Relaxed structures: K4Cu4SeS3

Biaxial strain was applied to K4Cu4SeS3 in the (010) plane. Positive strain is tensile. Indices refer to the conventional cell of the ordered crystal (Imm2). On the hexagonal axes of the simpler crystal in which S and Se aren't told apart, (010) is of the type {0001}. The atoms and the rest of the lattice relaxed, so that the only stress is the imposed one.

K4Cu4SeS3 (Imm2), relaxed in N12 (VASP):
{"group": "Imm2", "cell": {"a": 3.997, "b": 19.008, "c": 6.925}, "sites": [["Cu", "2a", 0, 0, 0.6523], ["Cu", "2b", 0, 0.5, 0.6811], ["Cu", "4d", 0, 0.2503, 0.3333], ["K", "4d", 0, 0.1263, 0.0023], ["K", "4d", 0, 0.373, 0.9984], ["S", "2a", 0, 0, 0.3308], ["S", "4d", 0, 0.2499, 0.6665], ["Se", "2b", 0, 0.5, 0.3349]]}

K4Cu4SeS3 (Imm2), -2.4% biaxial strain in the (010) plane, relaxed in HSE06 (our DFT code):
{"group": "Imm2", "cell": {"a": 3.955, "b": 19.35, "c": 6.859}, "sites": [["Cu", "2a", 0, 0, 0.3474], ["Cu", "2b", 0, 0.5, 0.3202], ["Cu", "4d", 0, 0.2504, 0.6663], ["K", "4d", 0, 0.1262, 0.9978], ["K", "4d", 0, 0.3732, 0.0017], ["S", "2a", 0, 0, 0.6696], ["S", "4d", 0, 0.2498, 0.3331], ["Se", "2b", 0, 0.5, 0.665]]}

K4Cu4SeS3 (Imm2), -2.4% biaxial strain in the (010) plane, relaxed in PBEsol (our DFT code):
{"group": "Imm2", "cell": {"a": 3.873, "b": 19.286, "c": 6.711}, "sites": [["Cu", "2a", 0, 0, 0.6522], ["Cu", "2b", 0, 0.5, 0.6806], ["Cu", "4d", 0, 0.2503, 0.3335], ["K", "4d", 0, 0.1263, 0.0023], ["K", "4d", 0, 0.3733, 0.9983], ["S", "2a", 0, 0, 0.3301], ["S", "4d", 0, 0.2497, 0.6668], ["Se", "2b", 0, 0.5, 0.3354]]}

K4Cu4SeS3 (Imm2), -2.4% biaxial strain in the (010) plane, relaxed in r2SCAN (our DFT code):
{"group": "Imm2", "cell": {"a": 3.911, "b": 19.337, "c": 6.783}, "sites": [["Cu", "2a", 0, 0, 0.3479], ["Cu", "2b", 0, 0.5, 0.3195], ["Cu", "4d", 0, 0.2503, 0.6664], ["K", "4d", 0, 0.1263, 0.9976], ["K", "4d", 0, 0.3734, 0.0019], ["S", "2a", 0, 0, 0.6697], ["S", "4d", 0, 0.2496, 0.3332], ["Se", "2b", 0, 0.5, 0.6648]]}

K4Cu4SeS3 (Imm2), -2.4% biaxial strain in the (010) plane, relaxed in N12 (VASP):
{"group": "Imm2", "cell": {"a": 3.901, "b": 19.243, "c": 6.758}, "sites": [["Cu", "2a", 0, 0, 0.6531], ["Cu", "2b", 0, 0.5, 0.6809], ["Cu", "4d", 0, 0.2503, 0.3329], ["K", "4d", 0, 0.1264, 0.0023], ["K", "4d", 0, 0.3732, 0.9983], ["S", "2a", 0, 0, 0.3306], ["S", "4d", 0, 0.2498, 0.6662], ["Se", "2b", 0, 0.5, 0.3358]]}

K4Cu4SeS3 (Imm2), -1.2% biaxial strain in the (010) plane, relaxed in HSE06 (our DFT code):
{"group": "Imm2", "cell": {"a": 4.004, "b": 19.23, "c": 6.944}, "sites": [["Cu", "2a", 0, 0, 0.6525], ["Cu", "2b", 0, 0.5, 0.68], ["Cu", "4d", 0, 0.2504, 0.3336], ["K", "4d", 0, 0.1262, 0.0022], ["K", "4d", 0, 0.3732, 0.9984], ["S", "2a", 0, 0, 0.3306], ["S", "4d", 0, 0.2498, 0.6669], ["Se", "2b", 0, 0.5, 0.3347]]}

K4Cu4SeS3 (Imm2), -1.2% biaxial strain in the (010) plane, relaxed in PBEsol (our DFT code):
{"group": "Imm2", "cell": {"a": 3.92, "b": 19.16, "c": 6.793}, "sites": [["Cu", "2a", 0, 0, 0.652], ["Cu", "2b", 0, 0.5, 0.6808], ["Cu", "4d", 0, 0.2503, 0.3335], ["K", "4d", 0, 0.1262, 0.0022], ["K", "4d", 0, 0.3733, 0.9984], ["S", "2a", 0, 0, 0.3303], ["S", "4d", 0, 0.2498, 0.6668], ["Se", "2b", 0, 0.5, 0.3351]]}

K4Cu4SeS3 (Imm2), -1.2% biaxial strain in the (010) plane, relaxed in r2SCAN (our DFT code):
{"group": "Imm2", "cell": {"a": 3.96, "b": 19.207, "c": 6.866}, "sites": [["Cu", "2a", 0, 0, 0.652], ["Cu", "2b", 0, 0.5, 0.6807], ["Cu", "4d", 0, 0.2503, 0.3336], ["K", "4d", 0, 0.1263, 0.0024], ["K", "4d", 0, 0.3733, 0.9981], ["S", "2a", 0, 0, 0.3306], ["S", "4d", 0, 0.2497, 0.6668], ["Se", "2b", 0, 0.5, 0.335]]}

K4Cu4SeS3 (Imm2), -1.2% biaxial strain in the (010) plane, relaxed in N12 (VASP):
{"group": "Imm2", "cell": {"a": 3.949, "b": 19.127, "c": 6.841}, "sites": [["Cu", "2a", 0, 0, 0.3471], ["Cu", "2b", 0, 0.5, 0.3189], ["Cu", "4d", 0, 0.2503, 0.6671], ["K", "4d", 0, 0.1264, 0.9977], ["K", "4d", 0, 0.3731, 0.0017], ["S", "2a", 0, 0, 0.6692], ["S", "4d", 0, 0.2498, 0.3337], ["Se", "2b", 0, 0.5, 0.6645]]}

K4Cu4SeS3 (Imm2), +1.2% biaxial strain in the (010) plane, relaxed in HSE06 (our DFT code):
{"group": "Imm2", "cell": {"a": 4.101, "b": 18.983, "c": 7.112}, "sites": [["Cu", "2a", 0, 0, 0.6521], ["Cu", "2b", 0, 0.5, 0.6805], ["Cu", "4d", 0, 0.2504, 0.3336], ["K", "4d", 0, 0.1261, 0.0021], ["K", "4d", 0, 0.373, 0.9985], ["S", "2a", 0, 0, 0.3311], ["S", "4d", 0, 0.2499, 0.6669], ["Se", "2b", 0, 0.5, 0.3341]]}

K4Cu4SeS3 (Imm2), +1.2% biaxial strain in the (010) plane, relaxed in PBEsol (our DFT code):
{"group": "Imm2", "cell": {"a": 4.015, "b": 18.901, "c": 6.958}, "sites": [["Cu", "2a", 0, 0, 0.6515], ["Cu", "2b", 0, 0.5, 0.6813], ["Cu", "4d", 0, 0.2503, 0.3335], ["K", "4d", 0, 0.1261, 0.0021], ["K", "4d", 0, 0.3731, 0.9986], ["S", "2a", 0, 0, 0.3308], ["S", "4d", 0, 0.2499, 0.6668], ["Se", "2b", 0, 0.5, 0.3344]]}

K4Cu4SeS3 (Imm2), +1.2% biaxial strain in the (010) plane, relaxed in r2SCAN (our DFT code):
{"group": "Imm2", "cell": {"a": 4.056, "b": 18.939, "c": 7.033}, "sites": [["Cu", "2a", 0, 0, 0.6515], ["Cu", "2b", 0, 0.5, 0.6813], ["Cu", "4d", 0, 0.2503, 0.3335], ["K", "4d", 0, 0.1262, 0.0023], ["K", "4d", 0, 0.3731, 0.9983], ["S", "2a", 0, 0, 0.3311], ["S", "4d", 0, 0.2498, 0.6668], ["Se", "2b", 0, 0.5, 0.3343]]}

K4Cu4SeS3 (Imm2), +1.2% biaxial strain in the (010) plane, relaxed in N12 (VASP):
{"group": "Imm2", "cell": {"a": 4.045, "b": 18.888, "c": 7.008}, "sites": [["Cu", "2a", 0, 0, 0.6517], ["Cu", "2b", 0, 0.5, 0.6814], ["Cu", "4d", 0, 0.2503, 0.3335], ["K", "4d", 0, 0.1263, 0.0022], ["K", "4d", 0, 0.3729, 0.9985], ["S", "2a", 0, 0, 0.3308], ["S", "4d", 0, 0.2499, 0.6667], ["Se", "2b", 0, 0.5, 0.3343]]}

K4Cu4SeS3 (Imm2), +2.4% biaxial strain in the (010) plane, relaxed in HSE06 (our DFT code):
{"group": "Imm2", "cell": {"a": 4.15, "b": 18.856, "c": 7.197}, "sites": [["Cu", "2a", 0, 0, 0.6519], ["Cu", "2b", 0, 0.5, 0.681], ["Cu", "4d", 0, 0.2504, 0.3335], ["K", "4d", 0, 0.126, 0.002], ["K", "4d", 0, 0.3729, 0.9986], ["S", "2a", 0, 0, 0.3314], ["S", "4d", 0, 0.25, 0.6669], ["Se", "2b", 0, 0.5, 0.3337]]}

K4Cu4SeS3 (Imm2), +2.4% biaxial strain in the (010) plane, relaxed in PBEsol (our DFT code):
{"group": "Imm2", "cell": {"a": 4.063, "b": 18.767, "c": 7.041}, "sites": [["Cu", "2a", 0, 0, 0.6513], ["Cu", "2b", 0, 0.5, 0.6818], ["Cu", "4d", 0, 0.2503, 0.3335], ["K", "4d", 0, 0.1261, 0.0021], ["K", "4d", 0, 0.373, 0.9985], ["S", "2a", 0, 0, 0.3311], ["S", "4d", 0, 0.2499, 0.6668], ["Se", "2b", 0, 0.5, 0.3341]]}

K4Cu4SeS3 (Imm2), +2.4% biaxial strain in the (010) plane, relaxed in r2SCAN (our DFT code):
{"group": "Imm2", "cell": {"a": 4.104, "b": 18.801, "c": 7.116}, "sites": [["Cu", "2a", 0, 0, 0.6512], ["Cu", "2b", 0, 0.5, 0.6818], ["Cu", "4d", 0, 0.2504, 0.3335], ["K", "4d", 0, 0.1261, 0.0022], ["K", "4d", 0, 0.373, 0.9983], ["S", "2a", 0, 0, 0.3313], ["S", "4d", 0, 0.2499, 0.6668], ["Se", "2b", 0, 0.5, 0.3339]]}

K4Cu4SeS3 (Imm2), +2.4% biaxial strain in the (010) plane, relaxed in N12 (VASP):
{"group": "Imm2", "cell": {"a": 4.093, "b": 18.767, "c": 7.091}, "sites": [["Cu", "2a", 0, 0, 0.6511], ["Cu", "2b", 0, 0.5, 0.682], ["Cu", "4d", 0, 0.2503, 0.3337], ["K", "4d", 0, 0.1262, 0.0021], ["K", "4d", 0, 0.3728, 0.9986], ["S", "2a", 0, 0, 0.331], ["S", "4d", 0, 0.25, 0.6667], ["Se", "2b", 0, 0.5, 0.3337]]}

K4Cu4SeS3 (Imm2), +2.4% biaxial strain in the (010) plane, other dimensions held, relaxed in HSE06 (our DFT code):
{"group": "Imm2", "cell": {"a": 4.15, "b": 19.105, "c": 7.197}, "sites": [["Cu", "2a", 0, 0, 0.6516], ["Cu", "2b", 0, 0.5, 0.6812], ["Cu", "4d", 0, 0.2503, 0.3335], ["K", "4d", 0, 0.1259, 0.0018], ["K", "4d", 0, 0.3728, 0.9988], ["S", "2a", 0, 0, 0.3313], ["S", "4d", 0, 0.25, 0.6669], ["Se", "2b", 0, 0.5, 0.3337]]}

K4Cu4SeS3 (Imm2), +2.4% biaxial strain in the (010) plane, other dimensions held, relaxed in PBEsol (our DFT code):
{"group": "Imm2", "cell": {"a": 4.063, "b": 19.033, "c": 7.041}, "sites": [["Cu", "2a", 0, 0, 0.6511], ["Cu", "2b", 0, 0.5, 0.682], ["Cu", "4d", 0, 0.2503, 0.3335], ["K", "4d", 0, 0.126, 0.0019], ["K", "4d", 0, 0.373, 0.9987], ["S", "2a", 0, 0, 0.331], ["S", "4d", 0, 0.2499, 0.6669], ["Se", "2b", 0, 0.5, 0.3341]]}

K4Cu4SeS3 (Imm2), +2.4% biaxial strain in the (010) plane, other dimensions held, relaxed in r2SCAN (our DFT code):
{"group": "Imm2", "cell": {"a": 4.104, "b": 19.072, "c": 7.116}, "sites": [["Cu", "2a", 0, 0, 0.651], ["Cu", "2b", 0, 0.5, 0.6821], ["Cu", "4d", 0, 0.2503, 0.3335], ["K", "4d", 0, 0.1261, 0.002], ["K", "4d", 0, 0.373, 0.9986], ["S", "2a", 0, 0, 0.3312], ["S", "4d", 0, 0.2499, 0.6668], ["Se", "2b", 0, 0.5, 0.3339]]}

K4Cu4SeS3 (Imm2), +2.4% biaxial strain in the (010) plane, other dimensions held, relaxed in N12 (VASP):
{"group": "Imm2", "cell": {"a": 4.093, "b": 19.008, "c": 7.091}, "sites": [["Cu", "2a", 0, 0, 0.6507], ["Cu", "2b", 0, 0.5, 0.6823], ["Cu", "4d", 0, 0.2503, 0.334], ["K", "4d", 0, 0.1261, 0.0019], ["K", "4d", 0, 0.3727, 0.9987], ["S", "2a", 0, 0, 0.3307], ["S", "4d", 0, 0.25, 0.6669], ["Se", "2b", 0, 0.5, 0.3336]]}
